Relaxed structures: MgBe2Se3

Films of MgBe2Se3 with (010) faces were cut to different thicknesses. Each has the bulk's composition, and bare surfaces. Indices refer to the conventional cell of the ordered crystal (Cc). The in-plane lattice was held at the bulk's, and all atoms relaxed.

The (010) surface of MgBe2Se3 (Cc), 5.8 Å film, relaxed in HSE06:
12
Lattice="6.5481 -0.0031 0 -2.0837 6.2735 0 0 0 16.9247" pbc="T T F"
Se 2.38 0.922 6.523
Se 4.397 3.744 6.506
Mg -1.96 6.203 6.869
Be 2.45 3.009 6.959
Se 0.992 4.082 8.188
Be 3.167 0.117 8.468
Be 5.399 3.253 8.456
Se 5.308 0.943 8.737
Be -1.866 6.148 9.966
Mg 2.356 3.065 10.056
Se 2.165 0.609 10.419
Se 4.612 4.057 10.401

The (010) surface of MgBe2Se3 (Cc), 5.8 Å film, relaxed in PBEsol:
12
Lattice="6.515 0 0 -2.0702 6.252 0 0 0 16.9247" pbc="T T F"
Se 2.38 0.918 6.521
Se 4.385 3.721 6.495
Mg -1.944 6.175 6.901
Be 2.438 3.003 6.96
Se 0.975 4.082 8.167
Be 3.143 0.124 8.471
Be 5.365 3.25 8.454
Se 5.268 0.955 8.758
Mg 2.349 3.049 10.024
Be -1.855 6.129 9.964
Se 2.162 0.595 10.43
Se 4.603 4.044 10.404

The (010) surface of MgBe2Se3 (Cc), 5.8 Å film, relaxed in r2SCAN:
12
Lattice="6.5641 -0.005 0 -2.0906 6.2857 0 0 0 16.9247" pbc="T T F"
Se 2.38 0.92 6.518
Se 4.408 3.756 6.502
Mg -1.974 6.221 6.853
Be 2.461 3.01 6.954
Se 0.999 4.083 8.193
Be 3.176 0.116 8.468
Be 5.412 3.257 8.457
Se 5.327 0.938 8.732
Be -1.867 6.156 9.971
Mg 2.354 3.076 10.072
Se 2.171 0.616 10.422
Se 4.617 4.06 10.406

The (010) surface of MgBe2Se3 (Cc), 11.5 Å film, relaxed in HSE06:
24
Lattice="6.5481 -0.0031 0 -2.0837 6.2735 0 0 0 22.6964" pbc="T T F"
Se 4.442 3.704 6.42
Se 2.429 0.885 6.557
Be 2.531 2.966 7.015
Mg -1.871 6.117 6.959
Se 1.053 4.039 8.209
Be 5.465 3.194 8.32
Be 3.253 0.077 8.443
Se 5.354 0.941 8.711
Se 4.517 4.099 10.16
Be 6.527 0.036 10.424
Se 2.17 0.629 10.376
Mg 2.163 3.187 10.352
Be 3.253 0.038 12.273
Se 5.444 0.628 12.321
Mg 5.437 3.186 12.345
Se 1.243 4.101 12.537
Se 2.08 0.943 13.986
Be -0.021 0.078 14.253
Be 2.191 3.195 14.377
Se 4.327 4.037 14.488
Be -0.743 2.968 15.682
Mg 1.403 6.116 15.737
Se 5.703 0.883 16.139
Se 1.168 3.705 16.277

The (010) surface of MgBe2Se3 (Cc), 11.5 Å film, relaxed in PBEsol:
24
Lattice="6.515 0 0 -2.0702 6.252 0 0 0 22.6964" pbc="T T F"
Se 4.433 3.679 6.412
Se 2.431 0.878 6.559
Be 2.529 2.954 7.036
Mg -1.845 6.079 7.01
Se 1.044 4.034 8.206
Be 5.436 3.188 8.319
Be 3.235 0.08 8.45
Se 5.317 0.953 8.735
Se 4.493 4.097 10.15
Be 6.489 0.047 10.431
Se 2.156 0.625 10.375
Mg 2.139 3.182 10.355
Be 3.232 0.047 12.265
Se 5.413 0.625 12.322
Mg 5.396 3.182 12.341
Se 1.235 4.097 12.546
Se 2.06 0.953 13.961
Be -0.023 0.08 14.247
Be 2.179 3.188 14.377
Se 4.301 4.034 14.491
Be -0.729 2.954 15.661
Mg 1.412 6.079 15.687
Se 5.689 0.878 16.137
Se 1.175 3.679 16.285

The (010) surface of MgBe2Se3 (Cc), 11.5 Å film, relaxed in r2SCAN:
24
Lattice="6.5641 -0.005 0 -2.0906 6.2857 0 0 0 22.6964" pbc="T T F"
Se 4.451 3.717 6.415
Se 2.428 0.883 6.547
Mg -1.886 6.137 6.936
Be 2.538 2.969 7.001
Se 1.06 4.041 8.207
Be 5.478 3.2 8.317
Be 3.26 0.075 8.436
Se 5.37 0.938 8.699
Se 4.527 4.101 10.166
Mg 2.171 3.192 10.35
Be 6.544 0.032 10.422
Se 2.177 0.635 10.374
Be 3.262 0.035 12.275
Se 5.459 0.633 12.322
Mg 5.453 3.19 12.346
Se 1.245 4.103 12.53
Se 2.088 0.94 13.997
Be -0.022 0.077 14.261
Be 2.196 3.202 14.379
Se 4.342 4.038 14.49
Be -0.744 2.971 15.696
Mg 1.396 6.135 15.761
Se 5.71 0.881 16.15
Se 1.169 3.719 16.282

The (010) surface of MgBe2Se3 (Cc), 17.3 Å film, relaxed in HSE06:
36
Lattice="6.5481 -0.0031 0 -2.0837 6.2735 0 0 0 28.4682" pbc="T T F"
Se 4.464 3.685 6.414
Se 2.451 0.868 6.554
Mg -1.851 6.1 6.94
Be 2.553 2.95 7.009
Se 1.074 4.022 8.203
Be 5.486 3.177 8.316
Be 3.275 0.059 8.441
Se 5.377 0.922 8.692
Se 4.544 4.077 10.161
Mg 2.187 3.168 10.343
Be 0.003 0.02 10.398
Se 2.193 0.611 10.378
Be 3.275 0.021 12.286
Se 5.458 0.621 12.278
Mg 5.462 3.172 12.363
Se 1.259 4.089 12.523
Se 2.106 0.921 14.001
Be -0.004 0.06 14.155
Be 2.228 3.195 14.313
Se 4.338 4.057 14.467
Se 5.575 0.95 15.945
Mg 3.23 0.036 16.105
Be -1.041 3.159 16.182
Se 1.142 3.76 16.19
Mg 6.503 0.03 18.125
Be 2.236 3.155 18.07
Se 4.425 3.747 18.091
Se 2.312 0.942 18.308
Se 1.061 4.06 19.776
Be -1.041 3.198 20.027
Be 3.254 0.042 20.152
Se 5.39 0.883 20.265
Mg 2.465 2.962 21.528
Be -1.763 6.088 21.459
Se 4.683 4.003 21.914
Se 2.232 0.55 22.054

The (010) surface of MgBe2Se3 (Cc), 17.3 Å film, relaxed in PBEsol:
36
Lattice="6.515 0 0 -2.0702 6.252 0 0 0 28.4682" pbc="T T F"
Se 4.457 3.658 6.411
Se 2.454 0.86 6.566
Be 2.552 2.937 7.036
Mg -1.825 6.06 6.995
Se 1.066 4.017 8.206
Be 5.459 3.17 8.322
Be 3.258 0.062 8.457
Se 5.343 0.932 8.722
Se 4.521 4.073 10.157
Mg 2.166 3.16 10.349
Be 0.001 0.026 10.412
Se 2.181 0.605 10.387
Be 3.256 0.026 12.289
Se 5.428 0.617 12.284
Mg 5.423 3.166 12.366
Se 1.253 4.082 12.534
Se 2.091 0.928 13.992
Be -0.004 0.061 14.154
Be 2.219 3.187 14.314
Se 4.314 4.054 14.476
Se 5.545 0.956 15.934
Mg 3.201 0.04 16.103
Be -1.036 3.152 16.179
Se 1.135 3.743 16.184
Mg 6.458 0.033 18.119
Be 2.224 3.152 18.056
Se 4.404 3.731 18.081
Se 2.299 0.947 18.311
Se 1.05 4.058 19.746
Be -1.034 3.188 20.011
Be 3.236 0.044 20.146
Se 5.359 0.891 20.262
Be -1.741 6.063 21.432
Mg 2.468 2.934 21.473
Se 4.677 3.986 21.902
Se 2.234 0.532 22.057

The (010) surface of MgBe2Se3 (Cc), 17.3 Å film, relaxed in r2SCAN:
36
Lattice="6.5641 -0.005 0 -2.0906 6.2857 0 0 0 28.4682" pbc="T T F"
Se 4.473 3.698 6.405
Se 2.449 0.866 6.539
Mg -1.866 6.12 6.913
Be 2.559 2.953 6.991
Se 1.081 4.024 8.198
Be 5.499 3.183 8.309
Be 3.282 0.057 8.429
Se 5.392 0.919 8.676
Se 4.552 4.079 10.162
Mg 2.195 3.173 10.338
Be 0.004 0.018 10.392
Se 2.199 0.617 10.371
Be 3.283 0.019 12.284
Se 5.472 0.627 12.276
Mg 5.478 3.176 12.359
Se 1.26 4.092 12.514
Se 2.114 0.919 14.007
Be -0.004 0.06 14.157
Be 2.233 3.2 14.311
Se 4.351 4.059 14.461
Se 5.587 0.946 15.954
Mg 3.241 0.035 16.109
Be -1.044 3.164 16.185
Se 1.144 3.772 16.192
Mg 6.522 0.028 18.13
Be 2.241 3.159 18.076
Se 4.436 3.758 18.097
Se 2.316 0.939 18.306
Se 1.065 4.064 19.792
Be -1.046 3.203 20.04
Be 3.262 0.042 20.159
Se 5.408 0.879 20.271
Be -1.769 6.098 21.477
Mg 2.462 2.975 21.556
Se 4.686 4.007 21.929
Se 2.236 0.558 22.064
